Computed properties of TiWMo2Si8 (I-4m2)

This crystal was built from VWMo2Si8 (I-4m2; itself made from WSi2 by substitution) by replacing V by Ti.

Method
PBE: plane-wave DFT (GPAW), gave the structure
PET-OMAD-S: machine-learned potential, relaxed for itself
AM05: plane-wave DFT (VASP), relaxed for itself

Computing times, on virtual CPUs of a shared server
Method | k-points | One run
PBE (GPAW) | 7×7×7 | 1.7 min on 8 CPUs
AM05 (VASP) | 7×7×7 | not given
SCAN (VASP) | 7×7×7 | not given
PET-OMAD-S | n/a | under 1 s on 1 CPU
One run is the wall time to compute the 12-atom cell from scratch, at fixed geometry with those k-points, plus any analysis of its bands, orbitals and charges, which differs between methods.

The density of states is a broadened average over interpolated bands, and can be 20% or more from the value at the Fermi level itself. A review of the runs doubts the density of states, as the average over energy may be far from the value at the Fermi level itself, and can even change the other way.

Structure
The crystal is tetragonal (I-4m2). Its primitive cell in POSCAR format:
TiWMo2Si8
1.0
-4.5574 0 0
0 -4.5574 0
2.2787 2.2787 7.9592
Si Ti Mo W
8 1 2 1
Direct
0.167 0.167 0.3339
0.3327 0.3327 0.6654
0.918 0.418 0.8359
0.0845 0.5845 0.1691
0.6673 0.6673 0.3346
0.833 0.833 0.6661
0.4155 0.9155 0.8309
0.582 0.082 0.1641
0.25 0.75 0.5
0 0 0
0.75 0.25 0.5
0.5 0.5 0

Properties
Formation energy (eV/atom): PBE gives −0.427, PET-OMAD-S gives −0.537, AM05 gives −0.598
Volume per atom (Å³): PBE gives 13.78, PET-OMAD-S gives 13.41, AM05 gives 13.30
Bulk modulus (GPa): PET-OMAD-S gives 185
Density of states within 0.4 eV of E_F (states/eV per atom): PBE gives 0.31, AM05 gives 0.30

It has no band gap in PBE, and the states at the Fermi level are mainly Mo d and Ti d.

Stability
At 0 K, PET-OMAD-S finds no imaginary vibration in a supercell of 48 atoms.